Relaxed structures: C16H10ZnN4O2

A uniaxial stress strained C16H10ZnN4O2 along [100]. Positive strain is tensile. The atoms and the rest of the lattice relaxed, so that the only stress is the imposed one.

C16H10ZnN4O2 (P-1), -2.4% uniaxial strain along [100], relaxed in rVV10 (our DFT code):
{"group": "P-1", "cell": {"a": 3.754, "b": 8.477, "c": 10.467, "alpha": 80.1, "beta": 81.13, "gamma": 86.34}, "sites": [["C", "2i", 0.1448, 0.9986, 0.1616], ["C", "2i", 0.1865, 0.5043, 0.688], ["C", "2i", 0.1957, 0.0087, 0.2944], ["C", "2i", 0.2437, 0.5088, 0.8175], ["C", "2i", 0.2889, 0.3697, 0.6303], ["C", "2i", 0.4124, 0.3797, 0.8875], ["C", "2i", 0.4623, 0.7554, 0.1711], ["C", "2i", 0.4686, 0.2386, 0.6994], ["H", "2i", 0.0105, 0.9063, 0.8925], ["H", "2i", 0.0582, 0.6089, 0.6349], ["H", "2i", 0.1526, 0.615, 0.861], ["H", "2i", 0.2449, 0.3647, 0.5306], ["H", "2i", 0.4597, 0.3786, 0.9876], ["N", "2i", 0.2752, 0.878, 0.1028], ["N", "2i", 0.4095, 0.8942, 0.3558], ["O", "2i", 0.0528, 0.1189, 0.3596], ["Zn", "1f", 0.5, 0, 0.5]]}

C16H10ZnN4O2 (P-1), -1.2% uniaxial strain along [100], relaxed in HSE06+D3 (VASP):
{"group": "P-1", "cell": {"a": 3.818, "b": 8.462, "c": 10.455, "alpha": 80.51, "beta": 81.5, "gamma": 86.43}, "sites": [["C", "2i", 0.1469, 0.9959, 0.1652], ["C", "2i", 0.1883, 0.5001, 0.6892], ["C", "2i", 0.1995, 0.0061, 0.2976], ["C", "2i", 0.2455, 0.5047, 0.8179], ["C", "2i", 0.2897, 0.3669, 0.6312], ["C", "2i", 0.4138, 0.3772, 0.8863], ["C", "2i", 0.4632, 0.7566, 0.1728], ["C", "2i", 0.4682, 0.2374, 0.6989], ["H", "2i", 0.008, 0.9101, 0.8875], ["H", "2i", 0.0601, 0.6035, 0.6371], ["H", "2i", 0.1555, 0.6098, 0.8622], ["H", "2i", 0.2442, 0.3616, 0.5323], ["H", "2i", 0.4616, 0.3761, 0.9859], ["N", "2i", 0.2772, 0.8777, 0.1064], ["N", "2i", 0.4117, 0.8941, 0.3568], ["O", "2i", 0.0607, 0.115, 0.3627], ["Zn", "1f", 0.5, 0, 0.5]]}

C16H10ZnN4O2 (P-1), -1.2% uniaxial strain along [100], relaxed in r2SCAN+D3(BJ) (our DFT code):
{"group": "P-1", "cell": {"a": 3.718, "b": 8.483, "c": 10.433, "alpha": 80.54, "beta": 80.87, "gamma": 86.78}, "sites": [["C", "2i", 0.1464, 0.9957, 0.1651], ["C", "2i", 0.1904, 0.5017, 0.6886], ["C", "2i", 0.1955, 0.0052, 0.2978], ["C", "2i", 0.2474, 0.5064, 0.8177], ["C", "2i", 0.2914, 0.3682, 0.6303], ["C", "2i", 0.4142, 0.3785, 0.8867], ["C", "2i", 0.4622, 0.7556, 0.1725], ["C", "2i", 0.4699, 0.2386, 0.6984], ["H", "2i", 0.0076, 0.9098, 0.8881], ["H", "2i", 0.0627, 0.6049, 0.6362], ["H", "2i", 0.1571, 0.6115, 0.8618], ["H", "2i", 0.2465, 0.3627, 0.5312], ["H", "2i", 0.4622, 0.3777, 0.9864], ["N", "2i", 0.2776, 0.877, 0.1054], ["N", "2i", 0.4092, 0.8927, 0.3578], ["O", "2i", 0.0515, 0.1132, 0.3639], ["Zn", "1f", 0.5, 0, 0.5]]}

C16H10ZnN4O2 (P-1), +1.2% uniaxial strain along [100], relaxed in HSE06+D3 (VASP):
{"group": "P-1", "cell": {"a": 3.91, "b": 8.356, "c": 10.419, "alpha": 79.72, "beta": 81.32, "gamma": 87.26}, "sites": [["C", "2i", 0.1408, 0.9969, 0.1654], ["C", "2i", 0.1878, 0.4957, 0.6896], ["C", "2i", 0.1952, 0.0083, 0.2976], ["C", "2i", 0.2471, 0.5011, 0.8181], ["C", "2i", 0.2915, 0.3626, 0.6316], ["C", "2i", 0.4177, 0.3743, 0.8864], ["C", "2i", 0.4584, 0.7592, 0.1727], ["C", "2i", 0.4721, 0.2338, 0.6993], ["H", "2i", 0.016, 0.9103, 0.887], ["H", "2i", 0.0568, 0.5983, 0.6374], ["H", "2i", 0.1557, 0.606, 0.8622], ["H", "2i", 0.2446, 0.3568, 0.5327], ["H", "2i", 0.467, 0.3738, 0.9858], ["N", "2i", 0.2703, 0.8792, 0.1064], ["N", "2i", 0.4077, 0.8978, 0.3563], ["O", "2i", 0.0583, 0.1171, 0.3618], ["Zn", "1f", 0.5, 0, 0.5]]}

C16H10ZnN4O2 (P-1), +1.2% uniaxial strain along [100], relaxed in rVV10 (our DFT code):
{"group": "P-1", "cell": {"a": 3.892, "b": 8.324, "c": 10.391, "alpha": 79.05, "beta": 80.77, "gamma": 87.65}, "sites": [["C", "2i", 0.1359, 0.9995, 0.1617], ["C", "2i", 0.1862, 0.4976, 0.6887], ["C", "2i", 0.1901, 0.0119, 0.2944], ["C", "2i", 0.2446, 0.5034, 0.8184], ["C", "2i", 0.2921, 0.363, 0.631], ["C", "2i", 0.4165, 0.3755, 0.8885], ["C", "2i", 0.456, 0.7592, 0.1701], ["C", "2i", 0.4742, 0.2334, 0.7003], ["H", "2i", 0.0223, 0.9073, 0.8918], ["H", "2i", 0.0545, 0.6013, 0.6356], ["H", "2i", 0.1511, 0.6091, 0.8624], ["H", "2i", 0.2466, 0.3572, 0.5311], ["H", "2i", 0.4646, 0.3749, 0.989], ["N", "2i", 0.2662, 0.8799, 0.1023], ["N", "2i", 0.404, 0.8994, 0.3552], ["O", "2i", 0.0503, 0.1218, 0.3591], ["Zn", "1f", 0.5, 0, 0.5]]}

C16H10ZnN4O2 (P-1), +2.4% uniaxial strain along [100], relaxed in HSE06+D3 (VASP):
{"group": "P-1", "cell": {"a": 3.957, "b": 8.299, "c": 10.397, "alpha": 79.35, "beta": 81.24, "gamma": 87.72}, "sites": [["C", "2i", 0.1369, 0.9972, 0.1654], ["C", "2i", 0.1879, 0.4931, 0.6898], ["C", "2i", 0.1923, 0.0096, 0.2975], ["C", "2i", 0.2476, 0.4991, 0.8183], ["C", "2i", 0.293, 0.36, 0.6318], ["C", "2i", 0.4196, 0.3727, 0.8866], ["C", "2i", 0.4558, 0.7606, 0.1726], ["C", "2i", 0.4745, 0.2319, 0.6995], ["H", "2i", 0.0203, 0.9107, 0.8869], ["H", "2i", 0.0555, 0.5953, 0.6376], ["H", "2i", 0.1552, 0.6039, 0.8625], ["H", "2i", 0.2457, 0.3539, 0.5329], ["H", "2i", 0.4691, 0.3726, 0.9861], ["N", "2i", 0.2667, 0.8799, 0.1064], ["N", "2i", 0.4048, 0.8997, 0.3561], ["O", "2i", 0.0555, 0.1181, 0.3616], ["Zn", "1f", 0.5, 0, 0.5]]}

C16H10ZnN4O2 (P-1), +2.4% uniaxial strain along [100], relaxed in r2SCAN+D3(BJ) (our DFT code):
{"group": "P-1", "cell": {"a": 3.854, "b": 8.33, "c": 10.365, "alpha": 79.54, "beta": 80.54, "gamma": 87.96}, "sites": [["C", "2i", 0.1356, 0.9971, 0.1651], ["C", "2i", 0.1873, 0.0086, 0.2979], ["C", "2i", 0.1897, 0.4949, 0.6895], ["C", "2i", 0.2479, 0.5007, 0.8188], ["C", "2i", 0.2938, 0.3612, 0.6313], ["C", "2i", 0.419, 0.3741, 0.8876], ["C", "2i", 0.4552, 0.7597, 0.1717], ["C", "2i", 0.4754, 0.233, 0.6993], ["H", "2i", 0.0217, 0.9105, 0.8875], ["H", "2i", 0.0582, 0.5971, 0.6371], ["H", "2i", 0.1552, 0.6057, 0.863], ["H", "2i", 0.2475, 0.3546, 0.5322], ["H", "2i", 0.4681, 0.3741, 0.9874], ["N", "2i", 0.2671, 0.8792, 0.1051], ["N", "2i", 0.4027, 0.8983, 0.3571], ["O", "2i", 0.046, 0.1164, 0.3633], ["Zn", "1f", 0.5, 0, 0.5]]}

C16H10ZnN4O2 (P-1), +2.4% uniaxial strain along [100], other dimensions held, relaxed in HSE06+D3 (VASP):
{"group": "P-1", "cell": {"a": 3.957, "b": 8.416, "c": 10.438, "alpha": 80.0, "beta": 81.15, "gamma": 86.75}, "sites": [["C", "2i", 0.1407, 0.9962, 0.167], ["C", "2i", 0.1851, 0.492, 0.6905], ["C", "2i", 0.1967, 0.0089, 0.2985], ["C", "2i", 0.245, 0.4983, 0.8184], ["C", "2i", 0.2898, 0.3595, 0.6322], ["C", "2i", 0.4173, 0.3729, 0.8859], ["C", "2i", 0.4588, 0.7601, 0.1734], ["C", "2i", 0.4707, 0.232, 0.6993], ["H", "2i", 0.0163, 0.9119, 0.8848], ["H", "2i", 0.0529, 0.5936, 0.6389], ["H", "2i", 0.1532, 0.6027, 0.8628], ["H", "2i", 0.2426, 0.3532, 0.5338], ["H", "2i", 0.468, 0.3733, 0.9847], ["N", "2i", 0.27, 0.879, 0.1078], ["N", "2i", 0.4096, 0.8993, 0.3564], ["O", "2i", 0.0608, 0.1173, 0.3629], ["Zn", "1f", 0.5, 0, 0.5]]}

C16H10ZnN4O2 (P-1), +2.4% uniaxial strain along [100], other dimensions held, relaxed in rVV10 (our DFT code):
{"group": "P-1", "cell": {"a": 3.939, "b": 8.387, "c": 10.41, "alpha": 79.32, "beta": 80.59, "gamma": 87.05}, "sites": [["C", "2i", 0.1354, 0.9987, 0.1629], ["C", "2i", 0.184, 0.4942, 0.6893], ["C", "2i", 0.1897, 0.0123, 0.2951], ["C", "2i", 0.2442, 0.5012, 0.8182], ["C", "2i", 0.2893, 0.3596, 0.6318], ["C", "2i", 0.4174, 0.3747, 0.8877], ["C", "2i", 0.4567, 0.7601, 0.1708], ["C", "2i", 0.4722, 0.2314, 0.7004], ["H", "2i", 0.0228, 0.9091, 0.8902], ["H", "2i", 0.0515, 0.5966, 0.6364], ["H", "2i", 0.1524, 0.6072, 0.8618], ["H", "2i", 0.2426, 0.3527, 0.5325], ["H", "2i", 0.4678, 0.3757, 0.9873], ["N", "2i", 0.2662, 0.8795, 0.1035], ["N", "2i", 0.4057, 0.9014, 0.3548], ["O", "2i", 0.0487, 0.1216, 0.3598], ["Zn", "1f", 0.5, 0, 0.5]]}

C16H10ZnN4O2 (P-1), +2.4% uniaxial strain along [100], other dimensions held, relaxed in r2SCAN+D3(BJ) (our DFT code):
{"group": "P-1", "cell": {"a": 3.854, "b": 8.427, "c": 10.419, "alpha": 80.1, "beta": 80.56, "gamma": 87.01}, "sites": [["C", "2i", 0.1364, 0.9967, 0.1665], ["C", "2i", 0.1857, 0.4932, 0.6904], ["C", "2i", 0.1878, 0.0084, 0.2988], ["C", "2i", 0.2448, 0.4995, 0.8188], ["C", "2i", 0.2902, 0.3599, 0.6321], ["C", "2i", 0.4164, 0.3735, 0.887], ["C", "2i", 0.4579, 0.7601, 0.1723], ["C", "2i", 0.4722, 0.2323, 0.6994], ["H", "2i", 0.0213, 0.911, 0.8855], ["H", "2i", 0.0543, 0.595, 0.6384], ["H", "2i", 0.1528, 0.6043, 0.8631], ["H", "2i", 0.2438, 0.3533, 0.5334], ["H", "2i", 0.4666, 0.3741, 0.9861], ["N", "2i", 0.269, 0.8792, 0.1063], ["N", "2i", 0.405, 0.8986, 0.3571], ["O", "2i", 0.0443, 0.1156, 0.3644], ["Zn", "1f", 0.5, 0, 0.5]]}
